Relaxed structures: Hf3S3SeTe2

In Hf3S3SeTe2, every Hf atom was replaced by Ti, Ge or Zr. Each began in the structure of Hf3S3SeTe2, and the atoms and the lattice relaxed within its symmetry.

Hf3S3SeTe2 (P31m), relaxed in LDA (VASP):
{"group": "P31m", "cell": {"a": 6.345, "c": 6.14}, "sites": [["Hf", "3c", 0, 0.6715, 0.0255], ["S", "3c", 0, 0.3369, 0.2435], ["Se", "1a", 0, 0, 0.7602], ["Te", "2b", "1/3", "2/3", 0.7164]]}

Hf3S3SeTe2 (P31m), relaxed in vdW-DF3-opt1 (Quantum ESPRESSO):
{"group": "P31m", "cell": {"a": 6.443, "c": 6.243}, "sites": [["Hf", "3c", 0, 0.6713, 0.0249], ["S", "3c", 0, 0.3367, 0.2395], ["Se", "1a", 0, 0, 0.7648], ["Te", "2b", "1/3", "2/3", 0.721]]}

Hf3S3SeTe2 (P31m), relaxed in r2SCAN+D3(BJ)-ATM (our DFT code):
{"group": "P31m", "cell": {"a": 6.524, "c": 6.374}, "sites": [["Hf", "3c", 0, 0.6712, 0.0241], ["S", "3c", 0, 0.3369, 0.2311], ["Se", "1a", 0, 0, 0.7747], ["Te", "2b", "1/3", "2/3", 0.7298]]}

Hf3S3SeTe2 (P31m), relaxed in rev-vdW-DF2 (CP2K):
{"group": "P31m", "cell": {"a": 6.494, "c": 6.239}, "sites": [["Hf", "3c", 0, 0.6711, 0.0253], ["S", "3c", 0, 0.3366, 0.2386], ["Se", "1a", 0, 0, 0.7663], ["Te", "2b", "1/3", "2/3", 0.721]]}

Ti3S3SeTe2 (P31m), relaxed in rVV10 (our DFT code):
{"group": "P31m", "cell": {"a": 6.205, "c": 6.237}, "sites": [["S", "3c", 0, 0.3377, 0.2323], ["Se", "1a", 0, 0, 0.7652], ["Te", "2b", "1/3", "2/3", 0.7245], ["Ti", "3c", 0, 0.6735, 0.0296]]}

Ti3S3SeTe2 (P31m), relaxed in vdW-DF3-opt1 (Quantum ESPRESSO):
{"group": "P31m", "cell": {"a": 6.076, "c": 6.131}, "sites": [["S", "3c", 0, 0.3377, 0.2366], ["Se", "1a", 0, 0, 0.7619], ["Te", "2b", "1/3", "2/3", 0.7214], ["Ti", "3c", 0, 0.6735, 0.0285]]}

Ti3S3SeTe2 (P31m), relaxed in r2SCAN+D3(BJ)-ATM (our DFT code):
{"group": "P31m", "cell": {"a": 6.138, "c": 6.251}, "sites": [["S", "3c", 0, 0.3377, 0.229], ["Se", "1a", 0, 0, 0.7707], ["Te", "2b", "1/3", "2/3", 0.7294], ["Ti", "3c", 0, 0.6731, 0.0278]]}

Ti3S3SeTe2 (P31m), relaxed in HSE06+D3(BJ) (our DFT code):
{"group": "P31m", "cell": {"a": 6.015, "c": 5.929}, "sites": [["S", "3c", 0, 0.3371, 0.2431], ["Se", "1a", 0, 0, 0.7564], ["Te", "2b", "1/3", "2/3", 0.7168], ["Ti", "3c", 0, 0.6724, 0.0269]]}

Ti3S3SeTe2 (P31m), relaxed in rev-vdW-DF2 (CP2K):
{"group": "P31m", "cell": {"a": 6.133, "c": 6.22}, "sites": [["S", "3c", 0, 0.3375, 0.2327], ["Se", "1a", 0, 0, 0.7654], ["Te", "2b", "1/3", "2/3", 0.7244], ["Ti", "3c", 0, 0.6734, 0.0292]]}

Ge3S3SeTe2 (P31m), unstable to distortion according to a learned potential, relaxed in rVV10 (our DFT code):
{"group": "P31m", "cell": {"a": 6.172, "c": 6.591}, "sites": [["Ge", "3c", 0, 0.6737, 0.037], ["S", "3c", 0, 0.3317, 0.245], ["Se", "1a", 0, 0, 0.7579], ["Te", "2b", "1/3", "2/3", 0.6982]]}

Ge3S3SeTe2 (P31m), unstable to distortion according to a learned potential, relaxed in vdW-DF3-opt1 (Quantum ESPRESSO):
{"group": "P31m", "cell": {"a": 6.104, "c": 6.245}, "sites": [["Ge", "3c", 0, 0.6738, 0.0287], ["S", "3c", 0, 0.3326, 0.2477], ["Se", "1a", 0, 0, 0.7556], ["Te", "2b", "1/3", "2/3", 0.7076]]}

Ge3S3SeTe2 (P31m), unstable to distortion according to a learned potential, relaxed in r2SCAN+D3(BJ)-ATM (our DFT code):
{"group": "P31m", "cell": {"a": 6.172, "c": 6.401}, "sites": [["Ge", "3c", 0, 0.6745, 0.0212], ["S", "3c", 0, 0.332, 0.2306], ["Se", "1a", 0, 0, 0.7739], ["Te", "2b", "1/3", "2/3", 0.7354]]}

Ge3S3SeTe2 (P31m), unstable to distortion according to a learned potential, relaxed in HSE06+D3(BJ) (our DFT code):
{"group": "P31m", "cell": {"a": 6.11, "c": 6.03}, "sites": [["Ge", "3c", 0, 0.6751, 0.0196], ["S", "3c", 0, 0.3317, 0.2417], ["Se", "1a", 0, 0, 0.7621], ["Te", "2b", "1/3", "2/3", 0.7271]]}

Ge3S3SeTe2 (P31m), unstable to distortion according to a learned potential, relaxed in rev-vdW-DF2 (CP2K):
{"group": "P31m", "cell": {"a": 6.151, "c": 6.485}, "sites": [["Ge", "3c", 0, 0.6738, 0.035], ["S", "3c", 0, 0.332, 0.2461], ["Se", "1a", 0, 0, 0.7591], ["Te", "2b", "1/3", "2/3", 0.6987]]}

Zr3S3SeTe2 (P31m), relaxed in rVV10 (our DFT code):
{"group": "P31m", "cell": {"a": 6.628, "c": 6.291}, "sites": [["S", "3c", 0, 0.3371, 0.239], ["Se", "1a", 0, 0, 0.7634], ["Te", "2b", "1/3", "2/3", 0.7194], ["Zr", "3c", 0, 0.6714, 0.0269]]}

Zr3S3SeTe2 (P31m), relaxed in LDA (VASP):
{"group": "P31m", "cell": {"a": 6.399, "c": 6.111}, "sites": [["S", "3c", 0, 0.3373, 0.2471], ["Se", "1a", 0, 0, 0.7554], ["Te", "2b", "1/3", "2/3", 0.7121], ["Zr", "3c", 0, 0.6716, 0.0263]]}

Zr3S3SeTe2 (P31m), relaxed in vdW-DF3-opt1 (Quantum ESPRESSO):
{"group": "P31m", "cell": {"a": 6.495, "c": 6.222}, "sites": [["S", "3c", 0, 0.3371, 0.2422], ["Se", "1a", 0, 0, 0.7607], ["Te", "2b", "1/3", "2/3", 0.7172], ["Zr", "3c", 0, 0.6715, 0.0261]]}

Zr3S3SeTe2 (P31m), relaxed in r2SCAN+D3(BJ)-ATM (our DFT code):
{"group": "P31m", "cell": {"a": 6.583, "c": 6.336}, "sites": [["S", "3c", 0, 0.3373, 0.2336], ["Se", "1a", 0, 0, 0.7709], ["Te", "2b", "1/3", "2/3", 0.726], ["Zr", "3c", 0, 0.6713, 0.0254]]}

Zr3S3SeTe2 (P31m), relaxed in HSE06+D3(BJ) (our DFT code):
{"group": "P31m", "cell": {"a": 6.461, "c": 6.03}, "sites": [["S", "3c", 0, 0.3367, 0.2477], ["Se", "1a", 0, 0, 0.7556], ["Te", "2b", "1/3", "2/3", 0.7127], ["Zr", "3c", 0, 0.6711, 0.0253]]}

Zr3S3SeTe2 (P31m), relaxed in rev-vdW-DF2 (CP2K):
{"group": "P31m", "cell": {"a": 6.541, "c": 6.29}, "sites": [["S", "3c", 0, 0.337, 0.239], ["Se", "1a", 0, 0, 0.7633], ["Te", "2b", "1/3", "2/3", 0.7199], ["Zr", "3c", 0, 0.6716, 0.0266]]}

Ge3S3SeTe2 (P31m), held on the lattice of Hf3S3SeTe2, relaxed in r2SCAN+D3(BJ) (our DFT code):
{"group": "P31m", "cell": {"a": 6.515, "c": 6.328}, "sites": [["Ge", "3c", 0, 0.6884, 0.0135], ["S", "3c", 0, 0.321, 0.2259], ["Se", "1a", 0, 0, 0.7732], ["Te", "2b", "1/3", "2/3", 0.7542]]}

Ge3S3SeTe2 (P31m), held on the lattice of Hf3S3SeTe2, relaxed in rVV10 (our DFT code):
{"group": "P31m", "cell": {"a": 6.583, "c": 6.307}, "sites": [["Ge", "3c", 0, 0.683, 0.0233], ["S", "3c", 0, 0.3275, 0.2391], ["Se", "1a", 0, 0, 0.7646], ["Te", "2b", "1/3", "2/3", 0.7241]]}

Ge3S3SeTe2 (P31m), held on the lattice of Hf3S3SeTe2, relaxed in vdW-DF3-opt1 (Quantum ESPRESSO):
{"group": "P31m", "cell": {"a": 6.443, "c": 6.241}, "sites": [["Ge", "3c", 0, 0.6792, 0.0215], ["S", "3c", 0, 0.3298, 0.2368], ["Se", "1a", 0, 0, 0.7672], ["Te", "2b", "1/3", "2/3", 0.7289]]}

Ge3S3SeTe2 (P31m), held on the lattice of Hf3S3SeTe2, relaxed in r2SCAN+D3(BJ)-ATM (our DFT code):
{"group": "P31m", "cell": {"a": 6.524, "c": 6.374}, "sites": [["Ge", "3c", 0, 0.6891, 0.0133], ["S", "3c", 0, 0.3204, 0.2241], ["Se", "1a", 0, 0, 0.7743], ["Te", "2b", "1/3", "2/3", 0.7566]]}

Ge3S3SeTe2 (P31m), held on the lattice of Hf3S3SeTe2, relaxed in HSE06+D3(BJ) (our DFT code):
{"group": "P31m", "cell": {"a": 6.434, "c": 6.068}, "sites": [["Ge", "3c", 0, 0.6871, 0.0137], ["S", "3c", 0, 0.3228, 0.232], ["Se", "1a", 0, 0, 0.7661], ["Te", "2b", "1/3", "2/3", 0.7484]]}

Ge3S3SeTe2 (P31m), held on the lattice of Hf3S3SeTe2, relaxed in rev-vdW-DF2 (CP2K):
{"group": "P31m", "cell": {"a": 6.494, "c": 6.241}, "sites": [["Ge", "3c", 0, 0.6798, 0.023], ["S", "3c", 0, 0.3298, 0.241], ["Se", "1a", 0, 0, 0.7636], ["Te", "2b", "1/3", "2/3", 0.7223]]}
